Relaxed structures: K2InBiBr6

In K2InBiBr6, one In atom in 4 was replaced by Zn or Cd. All runs used one cell of 40 atoms, in which the atoms and the lattice relaxed.

K2InBiBr6 (R3), relaxed in r2SCAN:
{"group": "R3", "cell": {"a": 8.067, "c": 20.815}, "sites": [["Bi", "3a", 0, 0, 0.3018], ["Br", "9b", 0.0279, 0.7331, 0.3873], ["Br", "9b", 0.061, 0.344, 0.8938], ["In", "3a", 0, 0, 0.7941], ["K", "3a", 0, 0, 0.5091], ["K", "3a", 0, 0, 0.9992]]}

K2InBiBr6 (R3), relaxed in PBEsol:
{"group": "R3", "cell": {"a": 7.976, "c": 20.575}, "sites": [["Bi", "3a", 0, 0, 0.3012], ["Br", "9b", 0.0336, 0.7359, 0.3873], ["Br", "9b", 0.0624, 0.3391, 0.8929], ["In", "3a", 0, 0, 0.7952], ["K", "3a", 0, 0, 0.0012], ["K", "3a", 0, 0, 0.5094]]}

K2InBiBr6 (R3), relaxed in r2SCAN+SOC:
{"group": "R3", "cell": {"a": 8.053, "c": 20.811}, "sites": [["Bi", "3a", 0, 0, 0.3015], ["Br", "9b", 0.0329, 0.7343, 0.3873], ["Br", "9b", 0.0616, 0.3413, 0.8933], ["In", "3a", 0, 0, 0.7947], ["K", "3a", 0, 0, 0.0005], ["K", "3a", 0, 0, 0.509]]}

Zn substituting for In in K2InBiBr6 (R3), 1 in 4, relaxed in r2SCAN:
{"group": "R3", "cell": {"a": 15.965, "c": 20.392}, "sites": [["Bi", "3a", 0, 0, 0.6946], ["Bi", "9b", 0.005, 0.5018, 0.702], ["Br", "9b", 0.0031, 0.7024, 0.9581], ["Br", "9b", 0.0035, 0.3178, 0.4309], ["Br", "9b", 0.0035, 0.1441, 0.6067], ["Br", "9b", 0.0276, 0.203, 0.939], ["Br", "9b", 0.0543, 0.8889, 0.1195], ["Br", "9b", 0.1364, 0.6768, 0.1148], ["Br", "9b", 0.1632, 0.1405, 0.7688], ["Br", "9b", 0.1632, 0.0472, 0.2787], ["In", "9b", 0.1612, 0.3347, 0.5371], ["K", "3a", 0, 0, 0.0003], ["K", "3a", 0, 0, 0.4846], ["K", "9b", 0.0134, 0.5098, 0.9929], ["K", "9b", 0.16, 0.8137, 0.8213], ["Zn", "3a", 0, 0, 0.2207]]}

Zn substituting for In in K2InBiBr6 (R3), 1 in 4, relaxed in PBEsol:
{"group": "R3", "cell": {"a": 15.784, "c": 20.047}, "sites": [["Bi", "3a", 0, 0, 0.6953], ["Bi", "9b", 0.0029, 0.4992, 0.7018], ["Br", "9b", 0.0009, 0.7043, 0.9593], ["Br", "9b", 0.0039, 0.1444, 0.6063], ["Br", "9b", 0.0072, 0.3197, 0.4309], ["Br", "9b", 0.0271, 0.2036, 0.9378], ["Br", "9b", 0.0562, 0.8938, 0.1227], ["Br", "9b", 0.134, 0.6757, 0.1167], ["Br", "9b", 0.1644, 0.0513, 0.2808], ["Br", "9b", 0.1662, 0.1401, 0.7701], ["In", "9b", 0.1611, 0.3343, 0.5369], ["K", "3a", 0, 0, 0.4833], ["K", "3a", 0, 0, 0.9987], ["K", "9b", 0.0149, 0.5118, 0.9906], ["K", "9b", 0.1591, 0.8123, 0.8205], ["Zn", "3a", 0, 0, 0.2092]]}

Cd substituting for In in K2InBiBr6 (R3), 1 in 4, relaxed in r2SCAN:
{"group": "R3", "cell": {"a": 16.02, "c": 20.564}, "sites": [["Bi", "3a", 0, 0, 0.6956], ["Bi", "9b", 0.001, 0.4998, 0.7002], ["Br", "9b", 0.0005, 0.3117, 0.4348], ["Br", "9b", 0.0073, 0.1454, 0.6086], ["Br", "9b", 0.0098, 0.7015, 0.953], ["Br", "9b", 0.0243, 0.203, 0.942], ["Br", "9b", 0.0473, 0.8816, 0.1171], ["Br", "9b", 0.1378, 0.6742, 0.1117], ["Br", "9b", 0.1625, 0.1401, 0.7696], ["Br", "9b", 0.1702, 0.0432, 0.2807], ["Cd", "3a", 0, 0, 0.2051], ["In", "9b", 0.1637, 0.3343, 0.5377], ["K", "3a", 0, 0, 0.487], ["K", "3a", 0, 0, 0.9994], ["K", "9b", 0.0088, 0.5055, 0.9956], ["K", "9b", 0.1635, 0.8205, 0.8232]]}

Cd substituting for In in K2InBiBr6 (R3), 1 in 4, relaxed in PBEsol:
{"group": "R3", "cell": {"a": 15.844, "c": 20.374}, "sites": [["Bi", "3a", 0, 0, 0.6968], ["Bi", "9b", 0.0004, 0.4997, 0.7003], ["Br", "9b", 0.0021, 0.31, 0.436], ["Br", "9b", 0.0097, 0.7024, 0.9517], ["Br", "9b", 0.011, 0.1473, 0.6094], ["Br", "9b", 0.0227, 0.2039, 0.9422], ["Br", "9b", 0.048, 0.8826, 0.1172], ["Br", "9b", 0.1357, 0.6713, 0.1116], ["Br", "9b", 0.1653, 0.1396, 0.7708], ["Br", "9b", 0.1697, 0.0436, 0.2802], ["Cd", "3a", 0, 0, 0.2048], ["In", "9b", 0.1645, 0.3346, 0.5369], ["K", "3a", 0, 0, 0.4879], ["K", "3a", 0, 0, 0.9988], ["K", "9b", 0.008, 0.505, 0.9943], ["K", "9b", 0.1643, 0.8218, 0.823]]}

Cd substituting for In in K2InBiBr6 (R3), 1 in 4, relaxed in r2SCAN+SOC:
{"group": "R3", "cell": {"a": 15.997, "c": 20.503}, "sites": [["Bi", "3a", 0, 0, 0.6953], ["Bi", "9b", 0.0014, 0.5002, 0.7013], ["Br", "9b", 0.0032, 0.312, 0.4357], ["Br", "9b", 0.0077, 0.7032, 0.9528], ["Br", "9b", 0.0095, 0.1473, 0.6077], ["Br", "9b", 0.0213, 0.2034, 0.9423], ["Br", "9b", 0.0459, 0.8834, 0.1191], ["Br", "9b", 0.1353, 0.6713, 0.1123], ["Br", "9b", 0.1637, 0.1392, 0.7701], ["Br", "9b", 0.1671, 0.0424, 0.2797], ["Cd", "3a", 0, 0, 0.2058], ["In", "9b", 0.1639, 0.3344, 0.5371], ["K", "3a", 0, 0, 0.4855], ["K", "3a", 0, 0, 0.9975], ["K", "9b", 0.0082, 0.5061, 0.9939], ["K", "9b", 0.1632, 0.8219, 0.8233]]}
